Relaxed structures: K2CdSnS4

Biaxial strain was applied to K2CdSnS4 in the (110) plane. Positive strain is tensile. The atoms and the rest of the lattice relaxed, so that the only stress is the imposed one.

K2CdSnS4 (I-42m), relaxed in r2SCAN (our DFT code):
{"group": "I-42m", "cell": {"a": 7.802, "c": 6.762}, "sites": [["Cd", "2a", 0, 0, 0], ["K", "4c", 0, 0.5, 0], ["S", "8i", 0.1675, 0.1675, 0.2696], ["Sn", "2b", 0, 0, 0.5]]}

K2CdSnS4 (I-42m), relaxed in LDA (CP2K):
{"group": "I-42m", "cell": {"a": 7.534, "c": 6.632}, "sites": [["Cd", "2a", 0, 0, 0], ["K", "4c", 0, 0.5, 0], ["S", "8i", 0.1733, 0.1733, 0.7307], ["Sn", "2b", 0, 0, 0.5]]}

K2CdSnS4 (I-42m), +0.5% biaxial strain in the (110) plane, relaxed in r2SCAN (our DFT code):
{"group": "Fmm2", "cell": {"a": 10.997, "b": 11.09, "c": 6.796}, "sites": [["Cd", "4a", 0, 0, 0.0001], ["K", "8b", 0.25, 0.25, 0.4993], ["S", "8c", 0, 0.1665, 0.7305], ["S", "8d", 0.1676, 0, 0.27], ["Sn", "4a", 0, 0, 0.5004]]}

K2CdSnS4 (I-42m), +0.5% biaxial strain in the (110) plane, relaxed in PBEsol (our DFT code):
{"group": "Fmm2", "cell": {"a": 10.852, "b": 10.943, "c": 6.733}, "sites": [["Cd", "4a", 0, 0, 0.9999], ["K", "8b", 0.25, 0.25, 0.0006], ["S", "8c", 0, 0.1689, 0.2671], ["S", "8d", 0.17, 0, 0.7325], ["Sn", "4a", 0, 0, 0.4997]]}

K2CdSnS4 (I-42m), +0.5% biaxial strain in the (110) plane, relaxed in LDA (CP2K):
{"group": "Fmm2", "cell": {"a": 10.617, "b": 10.708, "c": 6.666}, "sites": [["Cd", "4a", 0, 0, 0.9999], ["K", "8b", 0.25, 0.25, 0.0007], ["S", "8c", 0, 0.1723, 0.2693], ["S", "8d", 0.1734, 0, 0.7303], ["Sn", "4a", 0, 0, 0.4996]]}

K2CdSnS4 (I-42m), +1% biaxial strain in the (110) plane, relaxed in r2SCAN (our DFT code):
{"group": "Fmm2", "cell": {"a": 10.961, "b": 11.145, "c": 6.83}, "sites": [["Cd", "4a", 0, 0, 0.9998], ["K", "8b", 0.25, 0.25, 0.0014], ["S", "8c", 0, 0.1655, 0.2695], ["S", "8d", 0.1677, 0, 0.7296], ["Sn", "4a", 0, 0, 0.4993]]}

K2CdSnS4 (I-42m), +1% biaxial strain in the (110) plane, relaxed in PBEsol (our DFT code):
{"group": "Fmm2", "cell": {"a": 10.815, "b": 10.997, "c": 6.766}, "sites": [["Cd", "4a", 0, 0, 0.9998], ["K", "8b", 0.25, 0.25, 0.0013], ["S", "8c", 0, 0.1678, 0.2671], ["S", "8d", 0.17, 0, 0.7321], ["Sn", "4a", 0, 0, 0.4993]]}

K2CdSnS4 (I-42m), +1% biaxial strain in the (110) plane, relaxed in LDA (CP2K):
{"group": "Fmm2", "cell": {"a": 10.58, "b": 10.761, "c": 6.699}, "sites": [["Cd", "4a", 0, 0, 0.9997], ["K", "8b", 0.25, 0.25, 0.0015], ["S", "8c", 0, 0.1712, 0.2692], ["S", "8d", 0.1735, 0, 0.7298], ["Sn", "4a", 0, 0, 0.4992]]}

K2CdSnS4 (I-42m), +1.5% biaxial strain in the (110) plane, relaxed in r2SCAN (our DFT code):
{"group": "Fmm2", "cell": {"a": 10.926, "b": 11.2, "c": 6.864}, "sites": [["Cd", "4a", 0, 0, 0.0004], ["K", "8b", 0.25, 0.25, 0.4979], ["S", "8c", 0, 0.1645, 0.7305], ["S", "8d", 0.1677, 0, 0.2708], ["Sn", "4a", 0, 0, 0.5011]]}

K2CdSnS4 (I-42m), +1.5% biaxial strain in the (110) plane, relaxed in PBEsol (our DFT code):
{"group": "Fmm2", "cell": {"a": 10.779, "b": 11.052, "c": 6.799}, "sites": [["Cd", "4a", 0, 0, 0.0004], ["K", "8b", 0.25, 0.25, 0.4981], ["S", "8c", 0, 0.1667, 0.7329], ["S", "8d", 0.1701, 0, 0.2683], ["Sn", "4a", 0, 0, 0.501]]}

K2CdSnS4 (I-42m), +1.5% biaxial strain in the (110) plane, relaxed in LDA (CP2K):
{"group": "Fmm2", "cell": {"a": 10.543, "b": 10.815, "c": 6.732}, "sites": [["Cd", "4a", 0, 0, 0.9996], ["K", "8b", 0.25, 0.25, 0.0022], ["S", "8c", 0, 0.1702, 0.2692], ["S", "8d", 0.1736, 0, 0.7294], ["Sn", "4a", 0, 0, 0.4988]]}

K2CdSnS4 (I-42m), +1.5% biaxial strain in the (110) plane, other dimensions held, relaxed in r2SCAN (our DFT code):
{"group": "Fmm2", "cell": {"a": 11.034, "b": 11.2, "c": 6.864}, "sites": [["Cd", "4a", 0, 0, 0.0002], ["K", "8b", 0.25, 0.25, 0.4987], ["S", "8c", 0, 0.1645, 0.7302], ["S", "8d", 0.1664, 0, 0.2706], ["Sn", "4a", 0, 0, 0.5007]]}

K2CdSnS4 (I-42m), +1.5% biaxial strain in the (110) plane, other dimensions held, relaxed in PBEsol (our DFT code):
{"group": "Fmm2", "cell": {"a": 10.888, "b": 11.052, "c": 6.799}, "sites": [["Cd", "4a", 0, 0, 0.0002], ["K", "8b", 0.25, 0.25, 0.4988], ["S", "8c", 0, 0.1667, 0.7327], ["S", "8d", 0.1687, 0, 0.2681], ["Sn", "4a", 0, 0, 0.5006]]}

K2CdSnS4 (I-42m), +1.5% biaxial strain in the (110) plane, other dimensions held, relaxed in LDA (CP2K):
{"group": "Fmm2", "cell": {"a": 10.655, "b": 10.815, "c": 6.732}, "sites": [["Cd", "4a", 0, 0, 0.9997], ["K", "8b", 0.25, 0.25, 0.0013], ["S", "8c", 0, 0.1701, 0.2695], ["S", "8d", 0.1722, 0, 0.7296], ["Sn", "4a", 0, 0, 0.4993]]}
